Relaxed structures: Sr2GaTaO6

In Sr2GaTaO6, one O atom in 24 (6-fold site) was replaced by N or Cl. All runs used one cell of 40 atoms, in which the atoms and the lattice relaxed.

N substituting for O (6-fold site) in Sr2GaTaO6 (I4/m), 1 in 24, spin-polarized, relaxed in PBE (VASP):
{"group": "I4", "cell": {"a": 7.97, "c": 16.044}, "sites": [["Ga", "2a", 0, 0, 0.5004], ["Ga", "2a", 0, 0, 0.9995], ["Ga", "4b", 0, 0.5, 0.25], ["N", "2a", 0, 0, 0.8762], ["O", "2a", 0, 0, 0.1252], ["O", "2a", 0, 0, 0.3743], ["O", "2a", 0, 0, 0.624], ["O", "4b", 0, 0.5, 0.1248], ["O", "4b", 0, 0.5, 0.3753], ["O", "8c", 0.0313, 0.2489, 0.25], ["O", "8c", 0.0315, 0.2495, 0.7493], ["O", "8c", 0.0336, 0.7487, 0.4993], ["O", "8c", 0.0342, 0.7474, 0.0016], ["Sr", "8c", 0.2474, 0.2481, 0.3751], ["Sr", "8c", 0.2486, 0.7497, 0.6247], ["Ta", "2a", 0, 0, 0.2492], ["Ta", "2a", 0, 0, 0.751], ["Ta", "4b", 0, 0.5, 0.5]]}

Cl substituting for O (6-fold site) in Sr2GaTaO6 (I4/m), 1 in 24, spin-polarized, relaxed in PBE (VASP):
{"group": "I4", "cell": {"a": 7.926, "c": 16.699}, "sites": [["Cl", "2a", 0, 0, 0.8786], ["Ga", "2a", 0, 0, 0.0197], ["Ga", "2a", 0, 0, 0.497], ["Ga", "4b", 0, 0.5, 0.2475], ["O", "2a", 0, 0, 0.1327], ["O", "2a", 0, 0, 0.3737], ["O", "2a", 0, 0, 0.6172], ["O", "4b", 0, 0.5, 0.1229], ["O", "4b", 0, 0.5, 0.3786], ["O", "8c", 0.037, 0.2501, 0.2525], ["O", "8c", 0.0377, 0.7504, 0.4975], ["O", "8c", 0.0379, 0.7501, 0.0067], ["O", "8c", 0.0392, 0.2483, 0.7443], ["Sr", "8c", 0.2392, 0.7599, 0.3745], ["Sr", "8c", 0.2452, 0.2522, 0.1239], ["Ta", "2a", 0, 0, 0.2522], ["Ta", "2a", 0, 0, 0.7321], ["Ta", "4b", 0, 0.5, 0.0006]]}
